Relaxed structures: Mo3Se4

In Mo3Se4, one Mo atom in 12 was replaced by Cu, Ta or Au. All runs used one cell of 28 atoms, in which the atoms and the lattice relaxed.

Mo3Se4 (R-3), relaxed in r2SCAN+D3(BJ):
{"group": "R-3", "cell": {"a": 9.57, "c": 11.248}, "sites": [["Mo", "18f", 0.0176, 0.1676, 0.3968], ["Se", "6c", 0, 0, 0.2164], ["Se", "18f", 0.0055, 0.3742, 0.2486]]}

Cu substituting for Mo in Mo3Se4 (R-3), 1 in 12, relaxed in r2SCAN:
28
Lattice="-0.0265 -5.5513 -7.4135 4.8551 -2.7854 7.4379 -4.9251 -2.8559 7.4555" pbc="T T T"
Se 0.001 -5.624 -4.959
Cu -0.739 -4.107 -3.08
Mo -0.921 -6.857 -3.016
Mo 1.517 -5.7 -2.972
Se -1.748 -8.029 -0.882
Se -1.279 -2.874 -0.915
Se 2.921 -5.865 -0.849
Mo 0.605 -6.941 -0.695
Mo -1.586 -5.428 -0.685
Mo 0.836 -4.302 -0.7
Se -0.053 -5.569 1.333
Se 3.101 -5.176 2.833
Se -1.915 -3.079 2.803
Se -1.281 -8.48 2.918
Se 1.866 -8.091 4.646
Se -3.338 -6.016 4.626
Se 1.214 -2.733 4.649
Se -0.091 -5.673 6.151
Mo 1.507 -5.781 8.102
Mo -0.954 -6.908 8.199
Mo -0.691 -4.288 8.223
Se 1.198 -8.327 8.33
Se 1.678 -3.2 8.349
Se -3.059 -5.356 8.405
Mo 0.599 -6.937 10.414
Mo -1.594 -5.501 10.506
Mo 0.928 -4.322 10.497
Se -0.074 -5.531 12.49

Cu substituting for Mo in Mo3Se4 (R-3), 1 in 12, relaxed in PBEsol:
28
Lattice="-0.022 -5.4326 -7.3288 4.7976 -2.7463 7.3655 -4.7883 -2.7653 7.3506" pbc="T T T"
Se 0.042 -5.5 -4.944
Mo -0.914 -6.7 -2.991
Mo 1.546 -5.612 -2.969
Cu -0.652 -3.993 -3.049
Se 2.916 -5.796 -0.852
Se -1.193 -2.749 -0.914
Mo 0.616 -6.851 -0.651
Mo -1.564 -5.274 -0.684
Mo 0.88 -4.2 -0.671
Se 1.815 -2.404 0.965
Se -0.047 -5.465 1.344
Se 2.987 -5.097 2.799
Se -1.833 -3.056 2.759
Se -1.167 -8.243 2.855
Se 1.863 -7.866 4.59
Se -3.123 -5.847 4.578
Se 1.184 -2.729 4.612
Se -0.035 -5.523 6.043
Se -1.714 -2.419 6.445
Mo 1.565 -5.67 8.001
Mo -0.915 -6.759 8.076
Mo -0.625 -4.127 8.085
Se 1.194 -8.188 8.244
Se 1.757 -3.121 8.264
Mo 0.632 -6.827 10.313
Mo -1.547 -5.353 10.4
Mo 0.987 -4.227 10.38
Se -0.023 -5.426 12.372

Cu substituting for Mo in Mo3Se4 (R-3), 1 in 12, relaxed in r2SCAN+D3(BJ):
28
Lattice="-0.02 -5.4975 -7.3324 4.8296 -2.7658 7.3579 -4.8554 -2.8029 7.359" pbc="T T T"
Se 0.025 -5.558 -4.947
Cu -0.691 -4.04 -3.068
Mo -0.908 -6.776 -2.993
Mo 1.534 -5.656 -2.962
Se -1.231 -2.811 -0.918
Se 2.927 -5.833 -0.848
Mo 0.612 -6.896 -0.666
Mo -1.568 -5.36 -0.679
Mo 0.854 -4.259 -0.678
Se 1.836 -2.451 0.95
Se -0.046 -5.522 1.355
Se 3.038 -5.14 2.799
Se -1.868 -3.068 2.767
Se -1.213 -8.358 2.871
Se 1.874 -7.967 4.577
Se -3.213 -5.923 4.573
Se 1.197 -2.733 4.603
Se -0.054 -5.591 6.034
Se -1.73 -2.449 6.452
Mo 1.538 -5.727 7.995
Mo -0.927 -6.825 8.084
Mo -0.652 -4.21 8.103
Se 1.2 -8.264 8.234
Se 1.735 -3.16 8.252
Mo 0.619 -6.875 10.305
Mo -1.567 -5.425 10.399
Mo 0.961 -4.276 10.379
Se -0.048 -5.474 12.382

Cu substituting for Mo in Mo3Se4 (R-3), 1 in 12, relaxed in HSE06:
28
Lattice="-0.0219 -5.5172 -7.4083 4.8172 -2.7628 7.4258 -4.9077 -2.8399 7.4543" pbc="T T T"
Se 0.021 -5.637 -4.944
Cu -0.746 -4.062 -3.106
Mo -0.921 -6.829 -3.025
Mo 1.512 -5.672 -2.953
Se -1.749 -7.972 -0.887
Se -1.271 -2.857 -0.917
Se 2.901 -5.827 -0.841
Mo 0.588 -6.884 -0.718
Mo -1.586 -5.387 -0.675
Mo 0.839 -4.27 -0.703
Se -0.055 -5.53 1.309
Se 3.054 -5.121 2.813
Se -1.911 -3.068 2.792
Se -1.273 -8.425 2.921
Se -3.346 -5.987 4.624
Se 1.838 -8.062 4.657
Se 1.193 -2.723 4.65
Se -0.082 -5.628 6.166
Mo 1.494 -5.746 8.089
Mo -0.958 -6.848 8.208
Mo -0.686 -4.261 8.232
Se 1.178 -8.268 8.326
Se 1.668 -3.183 8.346
Se -3.054 -5.3 8.399
Mo 0.572 -6.892 10.398
Mo -1.606 -5.46 10.49
Mo 0.92 -4.294 10.496
Se -0.109 -5.484 12.46

Ta substituting for Mo in Mo3Se4 (R-3), 1 in 12, relaxed in r2SCAN:
28
Lattice="-0.0671 -5.5543 -7.441 4.8985 -2.9515 7.613 -4.7918 -2.9646 7.54" pbc="T T T"
Se -0.108 -5.651 -4.976
Ta -0.728 -3.991 -3.203
Mo -0.876 -6.946 -2.889
Mo 1.433 -5.795 -2.871
Se -1.299 -2.982 -0.895
Se -1.695 -8.146 -0.787
Se 2.949 -5.976 -0.818
Mo 0.666 -7.084 -0.588
Mo -1.518 -5.581 -0.608
Mo 0.861 -4.409 -0.592
Se 0.034 -5.685 1.426
Se 3.139 -5.313 2.821
Se -1.905 -3.168 2.921
Se -1.244 -8.631 3.01
Se 1.31 -2.836 4.736
Se -3.172 -6.139 4.79
Se 1.964 -8.294 4.859
Se 0.014 -5.795 6.324
Mo -0.831 -7.078 8.299
Mo -0.591 -4.402 8.344
Mo 1.554 -5.952 8.391
Se -2.902 -5.527 8.503
Se 1.752 -3.349 8.525
Se 1.332 -8.525 8.599
Mo -1.411 -5.676 10.593
Mo 0.942 -4.539 10.647
Mo 0.714 -7.304 10.738
Se 0.17 -5.811 12.669

Ta substituting for Mo in Mo3Se4 (R-3), 1 in 12, relaxed in PBEsol:
28
Lattice="-0.0497 -5.4259 -7.3778 4.7542 -2.8414 7.5069 -4.7317 -2.882 7.4761" pbc="T T T"
Se -0.108 -5.523 -4.983
Ta -0.675 -3.911 -3.144
Mo -0.903 -6.781 -2.906
Mo 1.463 -5.684 -2.916
Se 2.903 -5.873 -0.853
Se -1.735 -7.928 -0.813
Mo 0.633 -6.957 -0.579
Mo -1.543 -5.384 -0.59
Mo 0.872 -4.274 -0.6
Se 0.016 -5.544 1.413
Se 2.992 -5.148 2.757
Se -1.238 -8.34 2.936
Se -1.845 -3.138 2.877
Se 1.231 -2.815 4.696
Se 1.826 -8.003 4.794
Se -3.06 -5.965 4.763
Se -0.025 -5.637 6.212
Se 3.476 -5.681 6.61
Mo -0.922 -6.888 8.177
Mo -0.627 -4.217 8.216
Mo 1.514 -5.8 8.26
Se -2.932 -5.316 8.434
Se 1.198 -8.339 8.498
Se 1.724 -3.232 8.456
Mo -1.487 -5.475 10.529
Mo 0.627 -7.102 10.613
Mo 0.915 -4.368 10.558
Se 0.085 -5.608 12.565

Ta substituting for Mo in Mo3Se4 (R-3), 1 in 12, relaxed in r2SCAN+D3(BJ):
28
Lattice="-0.0648 -5.4891 -7.3641 4.837 -2.9059 7.5251 -4.7505 -2.9277 7.4616" pbc="T T T"
Se -0.104 -5.583 -4.973
Ta -0.701 -3.951 -3.17
Mo -0.881 -6.864 -2.878
Mo 1.443 -5.747 -2.873
Se -1.283 -2.909 -0.887
Se -1.722 -8.044 -0.79
Se 2.934 -5.939 -0.822
Mo 0.652 -7.023 -0.57
Mo -1.525 -5.493 -0.584
Mo 0.862 -4.355 -0.581
Se 0.023 -5.62 1.443
Se 3.064 -5.238 2.782
Se -1.868 -3.162 2.886
Se -1.223 -8.477 2.962
Se -3.106 -6.059 4.75
Se 1.275 -2.844 4.687
Se 1.907 -8.152 4.805
Se -0.006 -5.722 6.211
Mo -0.862 -6.989 8.189
Mo -0.595 -4.315 8.229
Mo 1.535 -5.883 8.283
Se -2.906 -5.42 8.416
Se 1.759 -3.297 8.44
Se 1.276 -8.451 8.509
Mo -1.423 -5.581 10.5
Mo 0.942 -4.464 10.549
Mo 0.681 -7.216 10.633
Se 0.158 -5.721 12.573

Ta substituting for Mo in Mo3Se4 (R-3), 1 in 12, relaxed in HSE06:
28
Lattice="-0.0699 -5.4936 -7.4055 4.8997 -2.9698 7.6163 -4.7581 -2.9661 7.5272" pbc="T T T"
Se -0.113 -5.637 -4.916
Ta -0.741 -3.924 -3.219
Mo -0.869 -6.906 -2.836
Mo 1.411 -5.758 -2.816
Se -1.263 -2.972 -0.88
Se 2.951 -5.94 -0.798
Se -1.672 -8.095 -0.745
Mo 0.677 -7.038 -0.561
Mo -1.496 -5.553 -0.596
Mo 0.873 -4.385 -0.572
Se -3.532 -5.532 0.999
Se 0.046 -5.641 1.431
Se 3.132 -5.29 2.814
Se -1.911 -3.169 2.925
Se -1.22 -8.579 3.042
Se 1.31 -2.843 4.733
Se -3.159 -6.121 4.798
Se 1.99 -8.272 4.89
Se 0.063 -5.771 6.348
Mo -0.79 -7.041 8.313
Mo 1.569 -5.953 8.406
Mo -0.562 -4.407 8.354
Se -2.862 -5.511 8.51
Se 1.779 -3.368 8.509
Mo -1.383 -5.661 10.58
Mo 0.943 -4.546 10.615
Mo 0.722 -7.317 10.75
Se 0.213 -5.814 12.638

Au substituting for Mo in Mo3Se4 (R-3), 1 in 12, relaxed in r2SCAN:
28
Lattice="-0.0161 -5.5738 -7.3948 4.9559 -2.8775 7.4729 -4.8768 -2.8501 7.4312" pbc="T T T"
Se 0.096 -5.744 -4.983
Au -0.718 -4.086 -3.11
Mo -0.848 -6.904 -2.955
Mo 1.589 -5.754 -2.951
Se -1.692 -8.068 -0.838
Se 2.982 -5.91 -0.828
Se -1.205 -2.872 -0.797
Mo 0.676 -6.994 -0.668
Mo -1.525 -5.481 -0.68
Mo 0.895 -4.351 -0.678
Se -0.01 -5.626 1.349
Se 3.061 -5.198 2.817
Se -1.914 -3.097 2.813
Se -1.158 -8.545 2.929
Se -3.138 -6.024 4.635
Se 1.944 -8.259 4.717
Se 1.263 -2.758 4.652
Se 0.027 -5.701 6.153
Mo 1.597 -5.861 8.147
Mo -0.831 -6.953 8.21
Mo -0.586 -4.324 8.208
Se 1.78 -3.259 8.343
Se 1.3 -8.42 8.359
Se -2.949 -5.38 8.396
Mo 0.702 -7.035 10.434
Mo -1.484 -5.545 10.498
Mo 1.003 -4.427 10.464
Se 0.026 -5.643 12.493

Au substituting for Mo in Mo3Se4 (R-3), 1 in 12, relaxed in PBEsol:
28
Lattice="-0.0134 -5.4586 -7.316 4.8557 -2.7983 7.3768 -4.7646 -2.761 7.3307" pbc="T T T"
Se 0.119 -5.63 -4.989
Au -0.652 -3.965 -3.091
Mo -0.867 -6.745 -2.969
Mo 1.595 -5.644 -2.959
Se -1.706 -7.878 -0.861
Se 2.956 -5.835 -0.842
Se -1.137 -2.737 -0.795
Mo -1.532 -5.311 -0.674
Mo 0.924 -4.229 -0.664
Mo 0.657 -6.879 -0.645
Se -0.022 -5.5 1.348
Se -1.096 -8.289 2.842
Se 2.923 -5.087 2.757
Se -1.842 -3.079 2.768
Se -2.92 -5.849 4.599
Se 1.211 -2.735 4.609
Se 1.865 -8.018 4.654
Se 0.033 -5.533 6.027
Mo 1.611 -5.723 8.022
Mo -0.847 -6.781 8.066
Mo -0.568 -4.148 8.062
Se 1.809 -3.157 8.25
Se 1.245 -8.25 8.254
Se -2.91 -5.172 8.296
Mo 0.686 -6.898 10.322
Mo 1.019 -4.295 10.35
Mo -1.487 -5.373 10.381
Se 0.022 -5.513 12.365

Au substituting for Mo in Mo3Se4 (R-3), 1 in 12, relaxed in r2SCAN+D3(BJ):
28
Lattice="-0.0137 -5.52 -7.3133 4.9196 -2.8393 7.3812 -4.8091 -2.7911 7.3269" pbc="T T T"
Se 0.113 -5.675 -4.98
Au -0.68 -4.018 -3.099
Mo -0.845 -6.822 -2.952
Mo 1.597 -5.698 -2.941
Se -1.703 -7.976 -0.847
Se 2.981 -5.876 -0.829
Se -1.162 -2.8 -0.805
Mo 0.672 -6.932 -0.653
Mo -1.519 -5.401 -0.672
Mo 0.912 -4.295 -0.664
Se -0.013 -5.564 1.363
Se 2.988 -5.149 2.776
Se -1.865 -3.08 2.765
Se -1.101 -8.406 2.865
Se 1.925 -8.126 4.646
Se -3.007 -5.92 4.573
Se 1.236 -2.75 4.598
Se 0.055 -5.609 6.02
Mo 1.62 -5.788 8.022
Mo -0.817 -6.855 8.08
Mo -0.553 -4.236 8.078
Se 1.826 -3.201 8.237
Se 1.29 -8.338 8.25
Se -2.916 -5.263 8.287
Mo 0.714 -6.952 10.313
Mo 1.032 -4.357 10.345
Mo -1.463 -5.452 10.376
Se 0.038 -5.566 12.375

Au substituting for Mo in Mo3Se4 (R-3), 1 in 12, relaxed in HSE06:
28
Lattice="-0.0233 -5.5419 -7.3844 4.8981 -2.8461 7.456 -4.8644 -2.8534 7.4307" pbc="T T T"
Se 0.078 -5.727 -4.941
Au -0.751 -4.054 -3.108
Mo -0.858 -6.881 -2.942
Mo 1.568 -5.726 -2.927
Se -1.71 -8.017 -0.836
Se 2.945 -5.881 -0.819
Se -1.206 -2.865 -0.809
Mo 0.65 -6.945 -0.689
Mo -1.534 -5.453 -0.67
Mo 0.883 -4.326 -0.675
Se -0.024 -5.599 1.326
Se 2.999 -5.141 2.788
Se -1.906 -3.097 2.801
Se -1.171 -8.504 2.938
Se -3.196 -6.018 4.628
Se 1.245 -2.744 4.645
Se 1.903 -8.187 4.715
Se -0.01 -5.69 6.163
Mo 1.543 -5.829 8.139
Mo -0.866 -6.913 8.208
Mo -0.601 -4.317 8.221
Se 1.249 -8.368 8.337
Se 1.742 -3.248 8.346
Se -2.966 -5.344 8.391
Mo 0.657 -6.998 10.402
Mo -1.503 -5.522 10.476
Mo 0.993 -4.41 10.468
Se -0.012 -5.576 12.457
